Relaxed structures: NiAu4Ag

One point defect at a time was put into NiAu4Ag: Au vacancy (next to 4 Ag and 8 Au); He interstitial. The perfect cell has 24 atoms. Its lattice was held, and the atoms relaxed.

NiAu4Ag (P4/mmm), relaxed in r2SCAN+rVV10:
{"group": "P4/mmm", "cell": {"a": 2.887, "c": 11.515}, "sites": [["Ag", "1d", 0.5, 0.5, 0.5], ["Au", "2g", 0, 0, 0.3231], ["Au", "2h", 0.5, 0.5, 0.1429], ["Ni", "1a", 0, 0, 0]]}

A neutral Au vacancy (next to 4 Ag and 8 Au) in NiAu4Ag (P4/mmm), 24-atom cell, relaxed in r2SCAN:
{"group": "I4mm", "cell": {"a": 5.811, "c": 23.134}, "sites": [["Ag", "8c", 0.2482, 0.2482, 0.2479], ["Au", "2a", 0, 0, 0.3368], ["Au", "2a", 0, 0, 0.661], ["Au", "2a", 0, 0, 0.8397], ["Au", "4b", 0, 0.5, 0.1612], ["Au", "4b", 0, 0.5, 0.337], ["Au", "8c", 0.2468, 0.2468, 0.073], ["Au", "8c", 0.2493, 0.2493, 0.4292], ["Ni", "2a", 0, 0, 0.0008], ["Ni", "2a", 0, 0, 0.5011], ["Ni", "4b", 0, 0.5, 0.0012]]}

A neutral Au vacancy (next to 4 Ag and 8 Au) in NiAu4Ag (P4/mmm), 24-atom cell, relaxed in PBEsol:
{"group": "I4mm", "cell": {"a": 5.741, "c": 23.022}, "sites": [["Ag", "8c", 0.2481, 0.2481, 0.2479], ["Au", "2a", 0, 0, 0.3367], ["Au", "2a", 0, 0, 0.6615], ["Au", "2a", 0, 0, 0.839], ["Au", "4b", 0, 0.5, 0.1615], ["Au", "4b", 0, 0.5, 0.3368], ["Au", "8c", 0.2469, 0.2469, 0.0739], ["Au", "8c", 0.2494, 0.2494, 0.4282], ["Ni", "2a", 0, 0, 0.0008], ["Ni", "2a", 0, 0, 0.5011], ["Ni", "4b", 0, 0.5, 0.0011]]}

A neutral Au vacancy (next to 4 Ag and 8 Au) in NiAu4Ag (P4/mmm), 24-atom cell, relaxed in r2SCAN+rVV10:
{"group": "I4mm", "cell": {"a": 5.774, "c": 23.031}, "sites": [["Ag", "8c", 0.2477, 0.2477, 0.2478], ["Au", "2a", 0, 0, 0.3369], ["Au", "2a", 0, 0, 0.6612], ["Au", "2a", 0, 0, 0.8392], ["Au", "4b", 0, 0.5, 0.1613], ["Au", "4b", 0, 0.5, 0.3369], ["Au", "8c", 0.2467, 0.2467, 0.0734], ["Au", "8c", 0.2494, 0.2494, 0.4289], ["Ni", "2a", 0, 0, 0.0008], ["Ni", "2a", 0, 0, 0.5012], ["Ni", "4b", 0, 0.5, 0.0012]]}

A neutral He interstitial in NiAu4Ag (P4/mmm), 24-atom cell, relaxed in r2SCAN:
{"group": "I4mm", "cell": {"a": 5.811, "c": 23.134}, "sites": [["Ag", "2a", 0, 0, 0.0001], ["Ag", "2a", 0, 0, 0.4808], ["Ag", "4b", 0, 0.5, 0.003], ["Au", "2a", 0, 0, 0.1882], ["Au", "2a", 0, 0, 0.3214], ["Au", "2a", 0, 0, 0.6798], ["Au", "2a", 0, 0, 0.8221], ["Au", "4b", 0, 0.5, 0.181], ["Au", "4b", 0, 0.5, 0.3215], ["Au", "8c", 0.235, 0.235, 0.0937], ["Au", "8c", 0.2431, 0.2431, 0.9096], ["He", "2a", 0, 0, 0.5639], ["Ni", "8c", 0.2439, 0.2439, 0.752]]}

A neutral He interstitial in NiAu4Ag (P4/mmm), 24-atom cell, relaxed in PBEsol:
{"group": "I4mm", "cell": {"a": 5.741, "c": 23.022}, "sites": [["Ag", "2a", 0, 0, 0.4826], ["Ag", "2a", 0, 0, 0.9999], ["Ag", "4b", 0, 0.5, 0.0027], ["Au", "2a", 0, 0, 0.1867], ["Au", "2a", 0, 0, 0.3221], ["Au", "2a", 0, 0, 0.6794], ["Au", "2a", 0, 0, 0.8228], ["Au", "4b", 0, 0.5, 0.1802], ["Au", "4b", 0, 0.5, 0.3223], ["Au", "8c", 0.236, 0.236, 0.093], ["Au", "8c", 0.2441, 0.2441, 0.9101], ["He", "2a", 0, 0, 0.5648], ["Ni", "8c", 0.2447, 0.2447, 0.752]]}

A neutral He interstitial in NiAu4Ag (P4/mmm), 24-atom cell, relaxed in r2SCAN+rVV10:
{"group": "I4mm", "cell": {"a": 5.774, "c": 23.031}, "sites": [["Ag", "2a", 0, 0, 0.4822], ["Ag", "2a", 0, 0, 0.9998], ["Ag", "4b", 0, 0.5, 0.0028], ["Au", "2a", 0, 0, 0.1873], ["Au", "2a", 0, 0, 0.3217], ["Au", "2a", 0, 0, 0.6799], ["Au", "2a", 0, 0, 0.8222], ["Au", "4b", 0, 0.5, 0.1806], ["Au", "4b", 0, 0.5, 0.3218], ["Au", "8c", 0.2355, 0.2355, 0.0931], ["Au", "8c", 0.2438, 0.2438, 0.9099], ["He", "2a", 0, 0, 0.5653], ["Ni", "8c", 0.2447, 0.2447, 0.752]]}
